Relaxed structures: CaCu2O2

In CaCu2O2, a fraction x of the Ca atoms was replaced by Ba. Every composition used one cell of 10 atoms with 2 of these sites, and the atoms and the lattice relaxed.

BaCaCu4O4 (I-4m2), unstable to distortion according to a learned potential, relaxed in r2SCAN (VASP):
{"group": "I-4m2", "cell": {"a": 5.551, "c": 9.724}, "sites": [["Ba", "2d", 0, 0.5, 0.75], ["Ca", "2b", 0, 0, 0.5], ["Cu", "8i", 0, 0.255, 0.1422], ["O", "4e", 0, 0, 0.2652], ["O", "4f", 0, 0.5, 0.0156]]}

BaCaCu4O4 (I-4m2), unstable to distortion according to a learned potential, relaxed in PBE (VASP):
{"group": "I-4m2", "cell": {"a": 5.643, "c": 9.726}, "sites": [["Ba", "2d", 0, 0.5, 0.75], ["Ca", "2b", 0, 0, 0.5], ["Cu", "8i", 0, 0.2546, 0.1417], ["O", "4e", 0, 0, 0.2648], ["O", "4f", 0, 0.5, 0.0154]]}
